Tetragonal Ta3HfC4 from first principles

This crystal was modelled from Ta3NbC4 (I4/mmm; itself made from TaC by substitution) by replacing Nb by Hf.

How was it computed?
PBEsol: plane-wave DFT, gave the structure
PET-OMAD-S: machine-learned potential, relaxed for itself

Computing times, on virtual CPUs of a shared Intel Xeon (Granite Rapids) server
Method | k-points | One run
PBEsol | 12×12×12 | 83 s on 1 CPU
r2SCAN | 12×12×12 | 1.8 min on 1 CPU
PET-OMAD-S | n/a | under 1 s on 1 CPU
One run is the wall time to compute the 8-atom cell from scratch, at fixed geometry with those k-points, plus any analysis of its bands, orbitals and charges, which differs between methods.

The formation energy's elemental references include diamond-cubic C. The resistivity is only the part that phonons cause in a perfect, ordered crystal, by the Boltzmann equation with harmonic phonons and no thermal expansion. In tests, half of 39 compounds measured 1.2 to 2 times PBEsol's, in part from their defects. A third measured more, carbides often several times as much, and a few somewhat less. Spin-orbit coupling is left out, and can matter with Hf or Ta: in tests with Ta, W, Re, Ir and Pt, leaving it out put the resistivity 4 to 36% low. The mean over directions is the inverse of the mean conductivity, and is near a polycrystal's value.

What does the calculation predict?
Property | PBEsol | PET-OMAD-S
Formation energy (eV/atom) | −0.783 | −0.797
Volume per atom (Å³) | 11.20 | 11.20
Resistivity from phonons at 300 K (mean over directions), in μΩ cm | 17.0 | n/a
Bulk modulus (GPa) | 322 | 290

It has no band gap in PBEsol, and the states at the Fermi level are mainly Ta d and C p.

What is known of its stability?
At 0 K, PBEsol finds no imaginary vibration in a supercell of 216 atoms.

Where are the atoms?
The crystal is tetragonal (I4/mmm). Its primitive cell in JSON:
{"lattice_angstrom": [[-2.2374, 2.2374, 4.4764], [2.2374, -2.2374, 4.4764], [2.2374, 2.2374, -4.4764]], "species": ["C", "C", "C", "C", "Hf", "Ta", "Ta", "Ta"], "fractional": [[0.0, 0.5, 0.5], [0.7487, 0.7487, 0.0], [0.5, 0.0, 0.5], [0.2513, 0.2513, 0.0], [0.0, 0.0, 0.0], [0.25, 0.75, 0.5], [0.75, 0.25, 0.5], [0.5, 0.5, 0.0]]}